Relaxed structures: BN

In BN, a fraction x of the N atoms was replaced by P. Every composition used one cell of 12 atoms with 6 of these sites, and the atoms and the lattice relaxed.

B3P2N (Cmc21), relaxed in PBEsol:
{"group": "Cmc2_1", "cell": {"a": 8.963, "b": 5.146, "c": 4.911}, "sites": [["B", "4a", 0, 0.1299, 0.5379], ["B", "8b", 0.1423, 0.2968, 0.9798], ["N", "4a", 0, 0.1433, 0.8802], ["P", "8b", 0.1619, 0.3378, 0.3736]]}
